Relaxed structures: In4Ga2As3Sb3

In In4Ga2As3Sb3 at 3 GPa, every Ga atom was replaced by B or Al. Each began in the structure of In4Ga2As3Sb3, and the atoms and the lattice relaxed at 3 GPa within its symmetry.

In4Ga2As3Sb3 (Amm2), at 3 GPa, relaxed in r2SCAN (VASP):
{"group": "Amm2", "cell": {"a": 16.407, "b": 5.528, "c": 6.227}, "sites": [["As", "2b", 0.5, 0, 0.5354], ["As", "4c", 0.3358, 0, 0.8847], ["Ga", "2a", 0, 0, 0.9298], ["Ga", "2b", 0.5, 0, 0.9468], ["In", "4c", 0.142, 0, 0.6611], ["In", "4c", 0.3395, 0, 0.441], ["Sb", "2a", 0, 0, 0.3616], ["Sb", "4c", 0.1991, 0, 0.1264]]}

In4Ga2As3Sb3 (Amm2), at 3 GPa, relaxed in AM05 (SIESTA):
{"group": "Amm2", "cell": {"a": 16.141, "b": 5.579, "c": 6.155}, "sites": [["As", "2b", 0.5, 0, 0.5763], ["As", "4c", 0.3371, 0, 0.8828], ["Ga", "2a", 0, 0, 0.9171], ["Ga", "2b", 0.5, 0, 0.0071], ["In", "4c", 0.1478, 0, 0.6449], ["In", "4c", 0.3422, 0, 0.4216], ["Sb", "2a", 0, 0, 0.3586], ["Sb", "4c", 0.1932, 0, 0.1211]]}

In4Al2As3Sb3 (Amm2), at 3 GPa, relaxed in r2SCAN (VASP):
{"group": "Amm2", "cell": {"a": 16.405, "b": 5.502, "c": 6.244}, "sites": [["Al", "2a", 0, 0, 0.9186], ["Al", "2b", 0.5, 0, 0.9369], ["As", "2b", 0.5, 0, 0.5331], ["As", "4c", 0.3396, 0, 0.8916], ["In", "4c", 0.1415, 0, 0.6603], ["In", "4c", 0.3378, 0, 0.4499], ["Sb", "2a", 0, 0, 0.3463], ["Sb", "4c", 0.2002, 0, 0.1308]]}

In4Al2As3Sb3 (Amm2), at 3 GPa, relaxed in PBEsol (VASP):
{"group": "Amm2", "cell": {"a": 16.015, "b": 5.536, "c": 6.129}, "sites": [["Al", "2a", 0, 0, 0.9083], ["Al", "2b", 0.5, 0, 0.9907], ["As", "2b", 0.5, 0, 0.5695], ["As", "4c", 0.3395, 0, 0.8909], ["In", "4c", 0.147, 0, 0.6441], ["In", "4c", 0.3396, 0, 0.4325], ["Sb", "2a", 0, 0, 0.3465], ["Sb", "4c", 0.1936, 0, 0.125]]}

In4Al2As3Sb3 (Amm2), at 3 GPa, relaxed in AM05 (SIESTA):
{"group": "Amm2", "cell": {"a": 16.088, "b": 5.569, "c": 6.16}, "sites": [["Al", "2a", 0, 0, 0.9097], ["Al", "2b", 0.5, 0, 0.9898], ["As", "2b", 0.5, 0, 0.5681], ["As", "4c", 0.3394, 0, 0.8905], ["In", "4c", 0.1471, 0, 0.6451], ["In", "4c", 0.3394, 0, 0.4311], ["Sb", "2a", 0, 0, 0.3483], ["Sb", "4c", 0.1928, 0, 0.1254]]}
